Computed properties of Sn2Ge9C (P3m1)

Sn2Ge9C was derived from Sn2Ge9Si (P3m1; itself made from Ge by substitution) by replacing Si by C.

How was it computed?
We optimised the atoms and lattice with plane-wave r2SCAN, keeping the symmetry. For comparison we relaxed it with the machine-learned potential SevenNet-0.

Computing times, on virtual CPUs of a shared Intel Xeon server
Method | k-points | One run
r2SCAN | 9×9×2 | 3 min on 1 CPU
r2SCAN+SOC | 9×9×2 | 2.1 min on 4 CPUs
HSE06 | 9×9×2 | 4 min on 8 CPUs
SevenNet-0 | n/a | under 1 s on 1 CPU
One run is the wall time to compute the 12-atom cell from scratch, at fixed geometry with those k-points, plus any analysis of its bands, orbitals and charges, which differs between methods.

A machine-learned potential finds that this structure, once disturbed, distorts and gains at least 44 meV per atom. The formation energy's elemental references include diamond-cubic C. The density of states is a broadened average over interpolated bands, and can be 20% or more from the value at the Fermi level itself.

Where are the atoms?
The crystal is trigonal (P3m1). Its primitive cell in extended XYZ format, in Å:
12
Lattice="4.0132 0 0 -2.0066 3.4756 0 0 0 19.8029" pbc="T T T"
C 2.007 1.159 4.396
Ge 0 0 0.109
Ge 0 2.317 3.861
Ge 2.007 1.159 6.387
Ge 0 0 7.217
Ge 0 0 9.669
Ge 0 2.317 10.49
Ge 0 2.317 12.949
Ge 2.007 1.159 13.775
Ge 0 0 17.497
Sn 0 2.317 1.199
Sn 2.007 1.159 16.417

What does the calculation predict?
Method | Formation energy (eV/atom) | Volume per atom (Å³) | Bulk modulus (GPa) | Density of states within 0.4 eV of E_F (states/eV per atom)
r2SCAN | 0.309 | 23.02 | n/a | 0.11
SevenNet-0 | 0.277 | 23.31 | 46 | n/a

It has no band gap in r2SCAN. It has none in HSE06 either.

What is known of its stability?
At 0 K, SevenNet-0 finds it unstable, with imaginary vibration in a supercell of 48 atoms (down to 114i cm⁻¹). In r2SCAN it is unstable against its elements.